Relaxed structures from a DFT study of Mg on Ta's site in LiTaO3 (R3c)

They can include metastable forms and reference structures, such as a clean host or a free molecule. Learned potentials proposed many of the starting structures, and made any amorphous part.

A periodic cell (Li16MgO48Ta15, net moment 1 μB), relaxed in DD-RSH-CAM:
80
Lattice="5.1374 -8.8982 0 -5.1374 -8.8982 0 -5.1374 -2.9661 -9.201" pbc="T T T"
Li -5.136 -11.913 -9.191
Li -2.581 -7.428 -9.155
Ta -5.143 -14.857 -8.477
Ta -2.582 -10.411 -8.466
Ta -5.101 -5.899 -8.499
Ta -7.743 -10.367 -8.441
O -4.5 -4.376 -7.669
O -4.208 -19.335 -7.588
O -1.715 -11.765 -7.59
O -4.102 -16.074 -7.466
O -6.779 -15.067 -7.529
O -1.609 -15.036 -7.54
O -4.577 -13.289 -7.516
O -4.245 -10.608 -7.511
O -1.968 -8.876 -7.497
O -7.045 -8.827 -7.507
O -4.108 -7.214 -7.509
O -6.764 -11.68 -7.426
Li -7.761 -13.399 -7.075
Li -2.657 -13.38 -7.049
Li -5.111 -8.881 -6.912
Li -0.002 -8.87 -6.843
Mg -0.125 -11.613 -6.525
Ta -2.488 -16.305 -6.203
Ta -5.165 -11.856 -6.185
Ta -2.564 -7.43 -6.186
O -3.536 -17.505 -5.181
O -2.965 -14.661 -5.245
O -6.219 -13.116 -5.18
O -3.493 -12.119 -5.215
O -5.744 -10.331 -5.198
O -0.641 -10.185 -5.219
O -3.56 -8.717 -5.196
O -6.02 -7.639 -5.21
O -0.929 -7.567 -5.226
O -3.16 -5.902 -5.185
O -0.071 -13.006 -5.066
O 1.067 -12.394 -5.042
Li -2.502 -10.409 -4.654
Li 0.036 -6.036 -4.556
Li -2.489 -19.052 -4.424
Li -5.046 -6.069 -4.435
Ta -0.058 -8.952 -3.957
Ta -5.104 -8.922 -3.87
Ta -2.725 -13.335 -3.783
Ta -2.516 -4.581 -3.789
O -1.918 -11.81 -2.979
O 1.03 -10.185 -2.951
O -2.032 -2.921 -2.994
O -1.622 -18.032 -2.933
O -1.537 -14.572 -2.929
O -4.283 -13.531 -2.901
O -4.118 -10.205 -2.897
O -1.629 -9.104 -2.873
O -4.533 -7.377 -2.902
O 0.61 -7.294 -2.947
O 0.993 -13.626 -2.811
O -1.579 -5.835 -2.844
Li 0.018 -11.877 -2.327
Li 2.533 -7.43 -2.326
Li -2.592 -7.475 -2.209
Li -0.078 -2.954 -2.194
Ta -2.549 -10.377 -1.588
Ta 2.53 -10.376 -1.591
Ta 0.004 -14.85 -1.536
Ta 0.01 -6.04 -1.514
O -3.557 -11.706 -0.658
O 1.907 -8.847 -0.661
O -0.606 -4.44 -0.654
O -0.952 -1.759 -0.695
O -1.025 -16.151 -0.614
O -0.614 -13.33 -0.57
O 1.547 -11.673 -0.607
O -0.933 -10.633 -0.617
O -3.151 -8.861 -0.605
O -0.975 -7.293 -0.554
O -3.472 -6.17 -0.629
O 1.66 -6.145 -0.622
Li -2.501 -4.431 -0.021
Li -0.001 -0.064 -0.019

A periodic cell (Li16MgO48Ta15, charge -1), relaxed in DD-RSH-CAM:
80
Lattice="5.1374 -8.8982 0 -5.1374 -8.8982 0 -5.1374 -2.9661 -9.201" pbc="T T T"
Li -5.157 -11.861 -9.157
Li -2.594 -7.436 -9.158
Li -5.136 -3.029 -9.149
Ta -5.138 -14.847 -8.488
Ta -2.567 -10.431 -8.459
Ta -5.092 -5.896 -8.517
Ta -7.755 -10.382 -8.435
O -4.478 -4.392 -7.675
O -1.6 -15.061 -7.575
O -1.693 -11.763 -7.561
O -4.184 -19.412 -7.515
O -4.103 -16.079 -7.457
O -6.776 -15.06 -7.514
O -4.556 -13.313 -7.474
O -6.722 -11.679 -7.462
O -4.241 -10.615 -7.51
O -1.97 -8.884 -7.487
O -7.043 -8.836 -7.507
O -4.104 -7.228 -7.535
Li -7.749 -13.379 -7.075
Li -2.62 -13.389 -7.006
Li -5.114 -8.89 -6.888
Li 0.001 -8.932 -6.839
Mg -0.112 -11.735 -6.411
Ta -2.49 -16.307 -6.217
Ta -5.147 -11.861 -6.173
Ta -2.563 -7.426 -6.199
O -2.893 -14.646 -5.273
O -3.542 -17.497 -5.185
O -6.262 -13.088 -5.198
O -3.488 -12.104 -5.211
O -5.738 -10.334 -5.189
O -0.664 -10.164 -5.198
O -3.562 -8.71 -5.198
O -6.019 -7.66 -5.221
O -0.937 -7.535 -5.219
O -3.191 -5.912 -5.202
O -0.395 -13.144 -4.994
O 0.875 -12.418 -4.848
Li -2.524 -10.388 -4.65
Li -5.082 -6.05 -4.551
Li -0.036 -5.942 -4.492
Li -2.486 -19.038 -4.412
Ta -0.07 -8.912 -3.967
Ta -5.103 -8.907 -3.851
Ta -2.591 -13.329 -3.822
Ta -2.62 -4.541 -3.846
Li 0.078 -11.881 -3.132
O -1.892 -11.769 -2.967
O 0.608 -7.268 -2.964
O -2.099 -2.888 -3.028
O -1.623 -18.025 -2.928
O -4.181 -13.534 -2.945
O -4.102 -10.195 -2.897
O 1.017 -10.134 -2.949
O -1.625 -9.068 -2.853
O -4.537 -7.38 -2.885
O -1.579 -5.755 -2.897
O -1.568 -14.611 -2.844
O 0.988 -13.663 -2.731
Li 2.521 -7.423 -2.314
Li -2.58 -7.425 -2.199
Li -0.027 -2.962 -2.226
Ta -2.514 -10.368 -1.577
Ta 2.512 -10.386 -1.588
Ta 0.02 -6.011 -1.55
Ta -0.019 -14.841 -1.507
O -3.543 -11.701 -0.671
O -0.593 -4.402 -0.704
O -0.956 -1.749 -0.703
O -1.018 -16.182 -0.575
O 1.573 -11.67 -0.562
O -3.154 -8.855 -0.596
O 1.901 -8.85 -0.649
O -0.989 -7.243 -0.589
O -3.495 -6.178 -0.581
O 1.644 -6.153 -0.615
O -0.639 -13.368 -0.492
O -0.947 -10.588 -0.544
Li -2.489 -4.438 -0.032

A periodic cell (Li16MgO48Ta15, charge -2, net moment 1 μB), relaxed in DD-RSH-CAM:
80
Lattice="5.1374 -8.8982 0 -5.1374 -8.8982 0 -5.1374 -2.9661 -9.201" pbc="T T T"
Li -5.161 -11.845 -9.178
Li -2.618 -7.467 -9.182
Li -0.031 -11.866 -8.971
Ta -5.168 -14.836 -8.457
Ta -5.114 -5.894 -8.455
Ta -7.757 -10.373 -8.44
Ta -2.576 -10.401 -8.449
O -4.209 -19.421 -7.559
O -4.494 -4.418 -7.57
O -4.133 -16.092 -7.472
O -6.779 -15.041 -7.491
O -1.627 -15.031 -7.493
O -4.541 -13.286 -7.514
O -6.709 -11.652 -7.467
O -1.628 -11.685 -7.545
O -4.227 -10.597 -7.49
O -7.08 -8.824 -7.507
O -1.975 -8.837 -7.505
O -4.131 -7.234 -7.494
Li -2.578 -13.303 -6.962
Li -5.131 -8.893 -6.909
Li -0.059 -9.001 -6.818
Li -2.695 -4.353 -6.803
Mg 0.037 -11.796 -6.256
Ta -2.556 -16.312 -6.184
Ta -5.147 -11.878 -6.161
Ta -2.575 -7.409 -6.162
O -3.558 -17.557 -5.178
O -3.097 -14.726 -5.221
O -6.11 -13.169 -5.175
O -3.492 -12.089 -5.211
O -5.751 -10.339 -5.186
O -0.628 -10.227 -5.162
O -3.58 -8.71 -5.186
O -6.067 -7.642 -5.2
O -0.956 -7.597 -5.198
O -3.198 -5.901 -5.188
O -3.42 -3.209 -5.163
O -0.928 -13.252 -5.107
Li -2.51 -10.404 -4.675
Li 2.515 -10.407 -4.602
Li -5.088 -5.987 -4.568
Li -0.074 -5.963 -4.464
Ta -0.052 -8.961 -3.918
Ta -5.154 -8.911 -3.863
Ta -2.64 -4.361 -3.915
Ta -2.635 -13.346 -3.816
O -1.633 -18.008 -2.892
O 0.897 -13.566 -2.894
O -4.24 -13.523 -2.902
O -1.934 -11.813 -2.924
O -4.143 -10.188 -2.883
O 1.01 -10.177 -2.881
O -1.649 -9.101 -2.856
O -4.546 -7.36 -2.908
O 0.591 -7.315 -2.938
O -1.569 -5.73 -2.897
O -1.957 -2.907 -2.858
O -1.615 -14.627 -2.838
Li -0.002 -11.852 -2.274
Li -2.559 -7.365 -2.28
Li 2.469 -7.396 -2.24
Li -0.052 -2.995 -2.192
Ta -0.014 -14.837 -1.559
Ta -2.584 -10.36 -1.57
Ta 2.558 -10.373 -1.563
Ta -0.06 -5.969 -1.586
O -1.019 -16.11 -0.588
O -0.616 -13.3 -0.582
O -3.581 -11.693 -0.633
O 1.54 -11.661 -0.588
O -0.956 -10.612 -0.598
O -3.186 -8.863 -0.581
O 1.923 -8.838 -0.618
O -1.037 -7.251 -0.603
O 1.598 -6.164 -0.624
O -3.504 -6.142 -0.624
O -0.623 -4.402 -0.617
O -0.959 -1.708 -0.597
Li -2.526 -4.429 -0.019

A periodic cell (Li16MgO48Ta15, charge -3), relaxed in DD-RSH-CAM:
80
Lattice="5.1374 -8.8982 0 -5.1374 -8.8982 0 -5.1374 -2.9661 -9.201" pbc="T T T"
Li -5.148 -11.805 -9.194
Li -2.608 -7.453 -9.194
Li -7.649 -7.43 -9.193
Li 0.001 -11.859 -9.012
Ta -5.14 -14.83 -8.485
Ta -7.747 -10.379 -8.473
Ta -2.552 -10.412 -8.47
Ta -5.118 -5.896 -8.472
O -4.186 -19.448 -7.564
O -1.613 -11.692 -7.561
O -4.473 -4.445 -7.563
O -4.131 -16.112 -7.48
O -6.755 -15.052 -7.481
O -1.608 -15.05 -7.484
O -4.521 -13.308 -7.486
O -6.707 -11.658 -7.483
O -4.216 -10.608 -7.514
O -1.956 -8.869 -7.489
O -7.083 -8.833 -7.517
O -4.114 -7.241 -7.511
Li -5.137 -8.896 -6.934
Li -2.482 -13.304 -6.85
Li -0.018 -9.01 -6.824
Li -2.654 -4.38 -6.829
Mg 0 -11.863 -6.271
Ta -2.571 -16.311 -6.184
Ta -5.14 -11.867 -6.183
Ta -2.566 -7.415 -6.182
O -3.56 -17.598 -5.203
O -3.197 -14.795 -5.205
O -6.135 -13.163 -5.205
O -3.528 -12.075 -5.203
O -5.753 -10.337 -5.203
O -3.574 -8.708 -5.198
O -6.081 -7.634 -5.197
O -0.944 -7.626 -5.201
O -3.185 -5.906 -5.208
O -1.034 -13.169 -5.071
O -0.61 -10.311 -5.074
O -3.491 -3.207 -5.07
Li -2.534 -10.404 -4.651
Li -5.13 -5.888 -4.657
Li 2.533 -10.397 -4.634
Li 0.001 -5.926 -4.495
Ta -2.512 -13.35 -3.916
Ta -5.14 -8.896 -3.857
Ta -0.032 -8.943 -3.912
Ta -2.596 -4.394 -3.909
Li 0.001 -11.862 -3.631
O -1.616 -18.026 -2.893
O -4.211 -13.571 -2.919
O 0.927 -13.594 -2.911
O -1.967 -11.792 -2.916
O -4.128 -10.174 -2.889
O 1.04 -10.193 -2.911
O -4.532 -7.375 -2.895
O 0.626 -7.36 -2.918
O -1.553 -5.756 -2.918
O -1.589 -14.646 -2.839
O -1.618 -9.092 -2.84
O -1.924 -2.94 -2.846
Li -2.543 -7.372 -2.239
Li 2.522 -7.41 -2.238
Li 0.026 -3.002 -2.242
Ta -0.016 -14.794 -1.573
Ta -2.528 -10.387 -1.576
Ta 2.545 -10.413 -1.572
Ta 0 -5.928 -1.621
O -1.005 -16.117 -0.6
O -3.566 -11.688 -0.63
O -3.179 -8.861 -0.601
O 1.936 -8.858 -0.632
O -1.017 -7.216 -0.623
O 1.622 -6.167 -0.621
O -3.506 -6.136 -0.628
O -0.605 -4.406 -0.622
O -0.95 -1.706 -0.596
O -0.632 -13.336 -0.526
O 1.598 -11.672 -0.525
O -0.964 -10.572 -0.521

A periodic cell (Li16MgO48Ta15, charge -2, net moment 1 μB), relaxed in DD-RSH-CAM:
80
Lattice="5.1374 -8.8982 0 -5.1374 -8.8982 0 -5.1374 -2.9661 -9.201" pbc="T T T"
Li -5.138 -11.846 -9.171
Li -2.612 -7.466 -9.183
Li -0.016 -11.871 -9.037
Ta -5.158 -14.841 -8.492
Ta -7.76 -10.385 -8.458
Ta -2.55 -10.414 -8.466
Ta -5.098 -5.884 -8.474
O -4.21 -19.418 -7.567
O -1.617 -11.705 -7.554
O -4.461 -4.422 -7.579
O -4.116 -16.086 -7.471
O -6.76 -15.055 -7.485
O -1.597 -15.029 -7.491
O -4.543 -13.291 -7.507
O -6.724 -11.652 -7.459
O -4.217 -10.61 -7.506
O -1.954 -8.866 -7.495
O -7.079 -8.825 -7.523
O -4.109 -7.24 -7.513
Li -2.601 -13.321 -7.044
Li -5.126 -8.898 -6.919
Li -0.019 -8.965 -6.844
Li -2.653 -4.398 -6.833
Mg 0.037 -11.814 -6.31
Ta -2.541 -16.311 -6.199
Ta -5.138 -11.872 -6.181
Ta -2.573 -7.421 -6.185
O -3.556 -17.561 -5.201
O -3.102 -14.733 -5.218
O -6.132 -13.162 -5.188
O -3.496 -12.1 -5.217
O -5.746 -10.343 -5.196
O -3.568 -8.716 -5.197
O -6.06 -7.652 -5.208
O -0.937 -7.629 -5.213
O -3.172 -5.907 -5.203
O -0.919 -13.268 -5.109
O -0.592 -10.32 -5.064
O -3.51 -3.198 -5.063
Li -2.515 -10.421 -4.665
Li 2.531 -10.388 -4.623
Li -5.064 -6.011 -4.579
Li -0.054 -5.963 -4.507
Ta -5.141 -8.917 -3.854
Ta -0.033 -8.922 -3.925
Ta -2.602 -4.392 -3.912
Ta -2.651 -13.359 -3.828
Li 0.082 -11.765 -3.464
O -1.921 -11.808 -2.977
O -1.612 -18.028 -2.891
O 0.896 -13.589 -2.926
O -4.244 -13.521 -2.9
O -4.114 -10.188 -2.894
O 1.05 -10.16 -2.904
O -4.547 -7.362 -2.914
O 0.617 -7.311 -2.935
O -1.565 -5.754 -2.895
O -1.621 -14.618 -2.835
O -1.615 -9.089 -2.843
O -1.942 -2.94 -2.841
Li -2.575 -7.379 -2.27
Li 2.509 -7.412 -2.235
Li -0.028 -2.967 -2.193
Ta -0.014 -14.802 -1.57
Ta -2.532 -10.377 -1.581
Ta 2.548 -10.404 -1.566
Ta -0.046 -5.97 -1.573
O -3.56 -11.7 -0.652
O -1.016 -16.115 -0.609
O -3.171 -8.867 -0.601
O 1.937 -8.852 -0.624
O -1.018 -7.253 -0.596
O 1.608 -6.167 -0.619
O -3.5 -6.146 -0.64
O -0.611 -4.412 -0.611
O -0.937 -1.712 -0.609
O -0.631 -13.339 -0.526
O 1.594 -11.664 -0.525
O -0.961 -10.585 -0.545
Li -2.516 -4.445 -0.004

A periodic cell (Li16MgO48Ta15, charge -1, net moment 2 μB), relaxed in DD-RSH-CAM:
80
Lattice="5.1374 -8.8982 0 -5.1374 -8.8982 0 -5.1374 -2.9661 -9.201" pbc="T T T"
Li -2.581 -7.443 -9.183
Li 0.003 -11.887 -9.039
Ta -5.137 -14.848 -8.493
Ta -7.758 -10.378 -8.461
Ta -2.552 -10.42 -8.451
Ta -5.106 -5.898 -8.469
O -4.217 -19.42 -7.594
O -1.636 -11.728 -7.56
O -4.468 -4.425 -7.579
O -4.115 -16.1 -7.502
O -6.766 -15.077 -7.539
O -1.613 -15.031 -7.509
O -4.566 -13.291 -7.531
O -6.748 -11.669 -7.462
O -4.22 -10.613 -7.514
O -1.952 -8.867 -7.497
O -7.08 -8.829 -7.525
O -4.11 -7.234 -7.508
Li -2.62 -13.324 -6.993
Li -2.614 -4.514 -6.978
Li 0.002 -8.954 -6.869
Li -5.129 -8.89 -6.935
Mg -0.022 -11.798 -6.334
Ta -2.534 -16.312 -6.202
Ta -5.151 -11.857 -6.195
Ta -2.558 -7.421 -6.186
O -3.556 -17.544 -5.198
O -3.096 -14.73 -5.242
O -6.192 -13.127 -5.2
O -3.523 -12.115 -5.224
O -5.737 -10.323 -5.218
O -0.624 -10.262 -5.16
O -3.565 -8.699 -5.198
O -6.056 -7.642 -5.22
O -0.942 -7.599 -5.207
O -3.161 -5.853 -5.245
O -0.915 -13.238 -5.111
O -3.447 -3.044 -5.135
Li -2.555 -19.182 -4.55
Li -2.497 -10.442 -4.634
Li -5.053 -5.954 -4.574
Li 0.01 -6.014 -4.482
Ta -0.045 -8.977 -3.946
Ta -5.123 -8.909 -3.888
Ta -2.64 -13.366 -3.834
Ta -2.53 -4.493 -3.833
O 0.911 -13.555 -2.974
O -1.945 -11.82 -2.957
O -1.616 -18.045 -2.932
O -4.248 -13.561 -2.927
O -4.122 -10.187 -2.909
O 1.042 -10.194 -2.916
O -1.627 -9.109 -2.87
O -4.538 -7.35 -2.938
O 0.597 -7.327 -2.931
O -1.585 -5.783 -2.89
O -1.941 -2.967 -2.856
O -1.612 -14.631 -2.849
Li -0.002 -11.859 -2.317
Li 2.51 -7.431 -2.261
Li -2.56 -7.444 -2.218
Li -0.023 -2.998 -2.181
Ta -0.014 -14.852 -1.582
Ta -2.564 -10.372 -1.593
Ta 2.575 -10.382 -1.584
Ta 0.017 -5.998 -1.548
O -3.494 -6.151 -0.663
O -1 -16.118 -0.603
O -0.596 -13.303 -0.621
O -3.569 -11.693 -0.648
O 1.562 -11.664 -0.6
O -0.941 -10.624 -0.622
O -3.168 -8.859 -0.616
O 1.954 -8.843 -0.645
O -0.996 -7.258 -0.592
O 1.644 -6.159 -0.613
O -0.597 -4.424 -0.63
O -0.936 -1.72 -0.625
Li -0.009 -8.907 -0.006
Li -2.506 -4.449 -0.016

A periodic cell (Li16MgO48Ta15, charge +3), relaxed in DD-RSH-CAM:
80
Lattice="5.1374 -8.8982 0 -5.1374 -8.8982 0 -5.1374 -2.9661 -9.201" pbc="T T T"
Li -7.648 -16.287 -9.158
Li -2.772 -16.402 -9.13
Ta -7.473 -10.368 -8.731
Ta -5.298 -6.261 -8.747
Ta -5.132 -14.858 -8.522
Ta -2.585 -10.38 -8.519
O -1.644 -11.773 -7.732
O -6.762 -15.15 -7.579
O -4.118 -16.12 -7.517
O -1.616 -15.089 -7.521
O -4.599 -13.308 -7.519
O -4.234 -10.62 -7.538
O -7.186 -8.934 -7.503
O -1.992 -8.883 -7.477
O -4.178 -7.178 -7.51
O -6.751 -11.681 -7.408
Li -2.605 -13.472 -7.246
O 0.995 -11.1 -7.154
Li -7.16 -13.554 -6.797
Li -5.17 -8.895 -6.823
Li -0.115 -8.69 -6.659
O -3.454 -3.056 -6.499
Ta -2.599 -16.334 -6.17
Ta -5.036 -11.823 -6.158
Ta -2.589 -7.411 -6.211
Mg -0.933 -11.684 -6.023
O -3.149 -5.737 -5.33
O -3.501 -2.907 -5.272
O -3.652 -17.599 -5.222
O -3.209 -14.807 -5.205
O -6.134 -13.116 -5.195
O -3.412 -12.04 -5.22
O -5.709 -10.351 -5.173
O -3.611 -8.646 -5.194
O -6.107 -7.678 -5.213
O -0.992 -7.55 -5.196
O -0.986 -13.289 -5.085
O -0.867 -10.119 -5.103
Li -5.074 -14.861 -4.807
Li -5.078 -5.91 -4.774
Li -2.481 -18.982 -4.422
Li -2.663 -10.248 -4.407
Ta -2.445 -13.399 -3.94
Ta -0.088 -8.98 -3.881
Ta -5.129 -8.856 -3.88
Ta -2.486 -4.593 -3.802
O -1.973 -2.952 -2.972
O -1.615 -18.062 -2.917
O 0.981 -13.591 -2.934
O -4.259 -13.545 -2.943
Li -5.125 -11.801 -2.868
O 1.008 -10.223 -2.935
O -4.104 -10.149 -2.904
O -4.5 -7.355 -2.912
O 0.666 -7.374 -2.931
O -1.589 -5.869 -2.873
O -1.593 -14.693 -2.836
O -2.024 -11.855 -2.839
O -1.644 -9.095 -2.77
Li -2.619 -7.482 -2.487
Li -2.518 -16.423 -2.319
Li -0.018 -11.895 -2.307
Ta 0.2 -5.973 -1.788
Ta -0.038 -14.844 -1.608
Ta 2.553 -10.415 -1.606
Ta -2.587 -10.422 -1.538
O -0.574 -13.301 -0.651
O 1.952 -8.853 -0.704
O -1.004 -16.121 -0.61
O 1.565 -11.689 -0.603
O -0.952 -10.627 -0.598
O -0.885 -7.323 -0.608
O -3.525 -6.247 -0.559
O 1.656 -6.109 -0.631
O -0.785 -4.61 -0.62
O -0.97 -1.77 -0.57
O -3.643 -11.652 -0.496
O -3.231 -8.901 -0.49
Li -0.135 -17.826 -0.246
Li 0.137 -9.027 -0.074

A periodic cell (Li16MgO48Ta15, charge -1, net moment 2 μB), relaxed in HSE06:
80
Lattice="5.1374 -8.8982 0 -5.1374 -8.8982 0 -5.1374 -2.9661 -9.201" pbc="T T T"
Li -2.579 -7.44 -9.174
Li 0.003 -11.888 -9.029
Ta -5.138 -14.848 -8.493
Ta -7.765 -10.378 -8.45
Ta -5.102 -5.898 -8.467
Ta -2.551 -10.421 -8.445
O -4.231 -19.41 -7.592
O -1.64 -11.743 -7.558
O -4.452 -4.421 -7.578
O -4.124 -16.12 -7.502
O -6.776 -15.06 -7.54
O -1.623 -15.017 -7.517
O -4.545 -13.287 -7.533
O -6.751 -11.687 -7.468
O -4.232 -10.596 -7.519
O -1.936 -8.86 -7.501
O -7.062 -8.827 -7.531
O -4.118 -7.251 -7.514
Li -2.618 -13.327 -6.983
Li -2.612 -4.513 -6.97
Li -0.003 -8.957 -6.855
Li -5.129 -8.888 -6.926
Mg -0.022 -11.803 -6.325
Ta -2.53 -16.314 -6.201
Ta -5.149 -11.855 -6.194
Ta -2.56 -7.417 -6.184
O -3.55 -17.562 -5.198
O -3.116 -14.729 -5.246
O -6.183 -13.142 -5.203
O -3.514 -12.098 -5.227
O -5.755 -10.319 -5.222
O -0.638 -10.26 -5.168
O -3.556 -8.716 -5.203
O -6.045 -7.629 -5.222
O -0.931 -7.582 -5.209
O -3.178 -5.85 -5.246
O -0.917 -13.252 -5.114
O -3.435 -3.039 -5.138
Li -2.496 -10.441 -4.628
Li -5.055 -5.955 -4.569
Li -2.553 -19.183 -4.543
Li 0.013 -6.012 -4.478
Ta -0.046 -8.979 -3.945
Ta -5.122 -8.907 -3.891
Ta -2.634 -13.363 -3.842
Ta -2.532 -4.492 -3.84
O 0.898 -13.538 -2.98
O -1.926 -11.816 -2.959
O -1.627 -18.03 -2.934
O -1.618 -14.649 -2.854
O -4.261 -13.55 -2.926
O -4.13 -10.203 -2.911
O 1.037 -10.212 -2.92
O -1.64 -9.095 -2.873
O -4.52 -7.347 -2.94
O 0.612 -7.325 -2.937
O -1.587 -5.797 -2.89
O -1.925 -2.963 -2.863
Li -0.003 -11.858 -2.307
Li 2.506 -7.431 -2.257
Li -2.561 -7.441 -2.213
Li -0.024 -2.999 -2.175
Ta -0.012 -14.852 -1.584
Ta -2.565 -10.375 -1.592
Ta 2.573 -10.382 -1.58
Ta 0.02 -6.005 -1.545
O -3.563 -11.71 -0.651
O -3.48 -6.138 -0.663
O -0.994 -16.137 -0.607
O -0.611 -13.303 -0.626
O 1.569 -11.683 -0.602
O -0.931 -10.608 -0.626
O -3.187 -8.853 -0.619
O 1.937 -8.836 -0.647
O -0.997 -7.274 -0.593
O 1.656 -6.146 -0.615
O -0.611 -4.424 -0.636
O -0.924 -1.705 -0.627
Li -0.007 -8.907 0.001
Li -2.504 -4.449 -0.008

A periodic cell (Li16MgO48Ta15, charge +3, atomic moments summing to 1.7 μB), relaxed in r2SCAN:
80
Lattice="5.1374 -8.8982 0 -5.1374 -8.8982 0 -5.1374 -2.9661 -9.201" pbc="T T T"
Li -7.567 -16.404 -9.122
Li -5.119 -11.895 -9.147
Ta -5.018 -6.149 -8.879
Ta -5.125 -14.789 -8.481
Ta -2.565 -10.403 -8.432
Ta -7.742 -10.342 -8.428
O -4.239 -19.298 -7.593
O -4.016 -16.029 -7.464
O -6.745 -15.052 -7.509
O -4.562 -13.225 -7.53
O -1.587 -11.701 -7.513
O -4.231 -10.56 -7.47
O -1.942 -8.813 -7.527
O -7.049 -8.739 -7.518
O -4.144 -7.196 -7.529
O -6.79 -11.669 -7.392
O -1.389 -14.758 -7.256
O -4.728 -4.581 -7.205
Li -5.169 -17.668 -7.022
Li -2.762 -13.14 -6.901
Li -5.13 -8.835 -6.874
Li -7.498 -13.443 -6.747
O -0.567 -13.991 -6.419
Mg 0.012 -11.505 -6.315
Ta -5.174 -11.805 -6.182
Ta -2.561 -7.427 -6.166
Ta -2.602 -16.396 -6.071
O -3.08 -14.722 -5.191
O -6.184 -13.141 -5.19
O -3.475 -12.134 -5.224
O -3.567 -8.72 -5.203
O -6.042 -7.614 -5.193
O -0.901 -7.617 -5.219
O -3.18 -5.847 -5.237
O -3.549 -17.672 -5.142
O -5.775 -10.326 -5.149
O -0.748 -10.308 -5.053
O -3.55 -3.095 -5.122
Li -2.613 -10.446 -4.636
Li -0.05 -5.97 -4.632
Li 2.603 -10.394 -4.451
Li -4.997 -6.083 -4.426
Ta -0.074 -9.004 -3.928
Ta -5.124 -8.885 -3.86
Ta -2.764 -13.337 -3.751
Ta -2.549 -4.486 -3.819
O -1.561 -14.595 -2.958
O 0.881 -13.521 -2.979
O -1.937 -11.808 -2.959
O -1.605 -18.012 -2.86
O -4.103 -10.197 -2.891
O 1.015 -10.203 -2.854
O -4.497 -7.326 -2.935
O 0.673 -7.343 -2.938
O -1.572 -5.795 -2.875
O -1.954 -2.919 -2.883
O -4.328 -13.485 -2.819
O -1.654 -8.998 -2.802
Li -5.211 -11.755 -2.624
Li -0.029 -11.869 -2.311
Li 2.602 -7.43 -2.259
Li -2.635 -7.341 -2.234
Ta -0.023 -14.822 -1.588
Ta 2.547 -10.363 -1.554
Ta -2.505 -10.277 -1.615
Ta 0.018 -6.16 -1.601
O -3.481 -6.183 -0.683
O -1.054 -16.103 -0.645
O -0.571 -13.29 -0.586
O -3.465 -11.787 -0.639
O -0.897 -10.596 -0.628
O 1.932 -8.837 -0.589
O -1.004 -7.331 -0.57
O 1.613 -6.106 -0.591
O -0.765 -4.498 -0.595
O -0.865 -1.712 -0.564
O 1.627 -11.691 -0.548
O -3.242 -8.933 -0.487
Li 2.434 -13.434 -0.09
Li -0.065 -17.701 -0.045
